Crystal record: Ba2SrMg (P4mm)

The starting structure is a calculated one from the Alexandria database (agm003172296).

We optimised the atoms and lattice with plane-wave r2SCAN in our DFT code, keeping the symmetry. We then ran the hybrid HSE06 (our DFT code) on the result. For comparison we relaxed it with PBEsol (our DFT code) and the machine-learned potential MACE-MPA-0.

Computing times, on virtual CPUs of a shared AMD EPYC server
Method | k-points | One run
r2SCAN (our DFT code) | 9×9×4 | 59 s on 1 CPU
r2SCAN (VASP) | 9×9×4 | not given
PBEsol (our DFT code) | 9×9×4 | 34 s on 1 CPU
r2SCAN+SOC (our DFT code) | 9×9×4 | 1.9 min on 1 CPU
HSE06 (our DFT code) | 9×9×4 | 58 s on 6 CPUs
MACE-MPA-0 | n/a | under 1 s on 1 CPU
One run is the wall time to compute the 4-atom cell from scratch, at fixed geometry with those k-points, plus any analysis of its bands, orbitals and charges, which differs between methods.

The Fermi velocity is from interpolated bands, which at times puts it 10 to 20% too low. HSE06 tends to make a metal's bands too wide and its moments too large, so a GGA is often nearer to measurement. The density of states is a broadened average over interpolated bands, and can be 20% or more from the value at the Fermi level itself.

The crystal is tetragonal (P4mm). Its primitive cell in fractional coordinates:
a, b, c = 4.327, 4.327, 11.14 Å; α, β, γ = 90°, 90°, 90°
Mg 0.5 0.5 0.7952
Sr 0 0 0.6197
Ba 0 0 0.9953
Ba 0.5 0.5 0.3212

At 0 K, PBEsol finds no imaginary vibration at the zone centre.

Property | Method and value
Formation energy (eV/atom) | r2SCAN gives −0.009, PBEsol gives −0.015, MACE-MPA-0 gives −0.016
Volume per atom (Å³) | r2SCAN gives 52.14, PBEsol gives 47.40, MACE-MPA-0 gives 49.75
Bulk modulus (GPa) | PBEsol gives 12, MACE-MPA-0 gives 13
Density of states at E_F (states/eV per atom) | r2SCAN gives 1.29, HSE06 gives 1.06, PBEsol gives 1.43
Shear modulus (GPa) | PBEsol gives 7, MACE-MPA-0 gives 9
Debye temperature from elasticity (K) | PBEsol gives 134, MACE-MPA-0 gives 147
Highest phonon at Γ (cm⁻¹) | PBEsol gives 163, MACE-MPA-0 gives 151
Mean Fermi velocity (10⁵ m/s) | r2SCAN gives 2.7, HSE06 gives 3.1, PBEsol gives 2.5

It has no band gap in r2SCAN. It has none in HSE06 either.